Relaxed structures: Sc2ZrIn

In Sc2ZrIn, every In atom was replaced by Mg or Ga. Each began in the structure of Sc2ZrIn, and the atoms and the lattice relaxed within its symmetry.

Sc2ZrIn (Pmm2), relaxed in PBEsol (our DFT code):
{"group": "Pmm2", "cell": {"a": 3.31, "b": 4.313, "c": 6.241}, "sites": [["In", "1d", 0.5, 0.5, 0.7495], ["Sc", "1a", 0, 0, 0.9987], ["Sc", "1d", 0.5, 0.5, 0.2577], ["Zr", "1a", 0, 0, 0.4928]]}

Sc2ZrIn (Pmm2), relaxed in LDA (VASP):
{"group": "Pmm2", "cell": {"a": 3.272, "b": 4.26, "c": 6.161}, "sites": [["In", "1d", 0.5, 0.5, 0.7505], ["Sc", "1a", 0, 0, 0.9987], ["Sc", "1d", 0.5, 0.5, 0.2571], ["Zr", "1a", 0, 0, 0.4925]]}

Sc2ZrIn (Pmm2), relaxed in r2SCAN+SOC (our DFT code):
{"group": "Pmm2", "cell": {"a": 3.367, "b": 4.352, "c": 6.318}, "sites": [["In", "1d", 0.5, 0.5, 0.7491], ["Sc", "1a", 0, 0, 0.9979], ["Sc", "1d", 0.5, 0.5, 0.2583], ["Zr", "1a", 0, 0, 0.4934]]}

Sc2ZrIn (Pmm2), relaxed in OFR2 (VASP):
{"group": "Pmm2", "cell": {"a": 3.34, "b": 4.33, "c": 6.274}, "sites": [["In", "1d", 0.5, 0.5, 0.7492], ["Sc", "1a", 0, 0, 0.9978], ["Sc", "1d", 0.5, 0.5, 0.258], ["Zr", "1a", 0, 0, 0.4936]]}

Sc2ZrMg (Pmm2), relaxed in PBEsol (our DFT code):
{"group": "Pmm2", "cell": {"a": 3.168, "b": 4.477, "c": 6.398}, "sites": [["Mg", "1d", 0.5, 0.5, 0.7466], ["Sc", "1a", 0, 0, 0.0042], ["Sc", "1d", 0.5, 0.5, 0.2614], ["Zr", "1a", 0, 0, 0.4865]]}

Sc2ZrMg (Pmm2), relaxed in LDA (VASP):
{"group": "Pmm2", "cell": {"a": 3.121, "b": 4.415, "c": 6.319}, "sites": [["Mg", "1d", 0.5, 0.5, 0.7472], ["Sc", "1a", 0, 0, 0.0042], ["Sc", "1d", 0.5, 0.5, 0.2612], ["Zr", "1a", 0, 0, 0.486]]}

Sc2ZrMg (Pmm2), relaxed in r2SCAN+SOC (our DFT code):
{"group": "Pmm2", "cell": {"a": 3.234, "b": 4.54, "c": 6.461}, "sites": [["Mg", "1d", 0.5, 0.5, 0.7462], ["Sc", "1a", 0, 0, 0.0036], ["Sc", "1d", 0.5, 0.5, 0.2612], ["Zr", "1a", 0, 0, 0.4878]]}

Sc2ZrMg (Pmm2), relaxed in OFR2 (VASP):
{"group": "Pmm2", "cell": {"a": 3.2, "b": 4.511, "c": 6.412}, "sites": [["Mg", "1d", 0.5, 0.5, 0.7466], ["Sc", "1a", 0, 0, 0.0027], ["Sc", "1d", 0.5, 0.5, 0.2608], ["Zr", "1a", 0, 0, 0.4886]]}

Sc2ZrGa (Pmm2), relaxed in PBEsol (our DFT code):
{"group": "Pmm2", "cell": {"a": 3.279, "b": 4.117, "c": 6.066}, "sites": [["Ga", "1d", 0.5, 0.5, 0.7473], ["Sc", "1a", 0, 0, 0.9886], ["Sc", "1d", 0.5, 0.5, 0.257], ["Zr", "1a", 0, 0, 0.5059]]}

Sc2ZrGa (Pmm2), relaxed in OFR2 (VASP):
{"group": "Pmm2", "cell": {"a": 3.316, "b": 4.129, "c": 6.09}, "sites": [["Ga", "1d", 0.5, 0.5, 0.7474], ["Sc", "1a", 0, 0, 0.988], ["Sc", "1d", 0.5, 0.5, 0.2575], ["Zr", "1a", 0, 0, 0.5058]]}
